Relaxed structures: SnGeO4

A uniaxial stress strained SnGeO4 along [100]. Positive strain is tensile. Indices refer to the conventional cell of the ordered crystal (Cmmm). On the tetragonal axes of the simpler crystal in which Ge and Sn aren't told apart, [100] is of the type <110>. The atoms and the rest of the lattice relaxed, so that the only stress is the imposed one.

SnGeO4 (Cmmm), -0.8% uniaxial strain along [100], relaxed in PBE (VASP):
{"group": "Cmmm", "cell": {"a": 6.475, "b": 6.638, "c": 3.098}, "sites": [["Ge", "2c", 0, 0.5, 0.5], ["O", "4h", 0.2075, 0, 0.5], ["O", "4i", 0, 0.317, 0], ["Sn", "2a", 0, 0, 0]]}

SnGeO4 (Cmmm), +0.8% uniaxial strain along [100], relaxed in PBE (VASP):
{"group": "Cmmm", "cell": {"a": 6.579, "b": 6.652, "c": 3.075}, "sites": [["Ge", "2c", 0, 0.5, 0.5], ["O", "4h", 0.2074, 0, 0.5], ["O", "4i", 0, 0.3174, 0], ["Sn", "2a", 0, 0, 0]]}

SnGeO4 (Cmmm), +1.6% uniaxial strain along [100], relaxed in PBE (VASP):
{"group": "Cmmm", "cell": {"a": 6.631, "b": 6.66, "c": 3.065}, "sites": [["Ge", "2c", 0, 0.5, 0.5], ["O", "4h", 0.2072, 0, 0.5], ["O", "4i", 0, 0.3177, 0], ["Sn", "2a", 0, 0, 0]]}

SnGeO4 (Cmmm), +1.6% uniaxial strain along [100], other dimensions held, relaxed in PBE (VASP):
{"group": "Cmmm", "cell": {"a": 6.631, "b": 6.645, "c": 3.087}, "sites": [["Ge", "2c", 0, 0.5, 0.5], ["O", "4h", 0.207, 0, 0.5], ["O", "4i", 0, 0.3177, 0], ["Sn", "2a", 0, 0, 0]]}
